Computed properties of Sc2HfNiCu2Al3 (Amm2)

The starting structure is a calculated one from the Open Quantum Materials Database.

How was it computed?
r2SCAN: meta-GGA DFT (VASP), gave the structure
PET-OMat-S: machine-learned potential, relaxed for itself

Computing times, on virtual CPUs of a shared Intel Xeon server
Method | k-points | One run
r2SCAN (VASP) | 8×5×5 | not given
r2SCAN (GPAW) | 8×5×5 | 2.8 min on 8 CPUs
MS-PBEl (VASP) | 8×5×5 | not given
SCAN (VASP) | 8×5×5 | not given
PET-OMat-S | n/a | under 1 s on 1 CPU
PBEsol+DMFT (w2dynamics) | 10×6×6 | not given
One run is the wall time to compute the 9-atom cell from scratch, at fixed geometry with those k-points, plus any analysis of its bands, orbitals and charges, which differs between methods. DMFT's k-points and times are for primitive cells, which can have fewer atoms, and one run covers its bands and all the iterations of its loop.

The properties listed below are for a state with no moment on Ni. The density of states is a broadened average over interpolated bands, and can be 20% or more from the value at the Fermi level itself.

Where are the atoms?
Orthorhombic, Amm2 (No. 38), with a = 3.660 Å, b = 11.743 Å, c = 6.752 Å
Al 2b (1/2, 0, 0.039), 4e (1/2, 0.3792, 0.172)
Sc 4d (0, 0.2951, 0.499)
Ni 2a (0, 0, 0.791)
Cu 4e (1/2, 0.1652, 0.296)
Hf 2a (0, 0, 0.386)

What does the calculation predict?
Property | Method and value
Formation energy (eV/atom) | r2SCAN gives −0.547, PET-OMat-S gives −0.512
Volume per atom (Å³) | r2SCAN gives 16.12, PET-OMat-S gives 16.31
Bulk modulus (GPa) | PET-OMat-S gives 107
Density of states at E_F (states/eV per atom) | r2SCAN gives 0.52

It has no band gap in r2SCAN. Dynamical mean-field theory (PBEsol+DMFT in w2dynamics; U = 8.5 eV and J = 0.93 eV on Ni d) describes the paramagnet at 600 K. Such results depend on U and J. The paramagnet is a Fermi liquid. It has a mass enhancement of 1.0 and no large unscreened d moment.

What is known of its stability?
At 0 K, PET-OMat-S finds it unstable, with imaginary vibration in a supercell of 72 atoms (down to 25i cm⁻¹).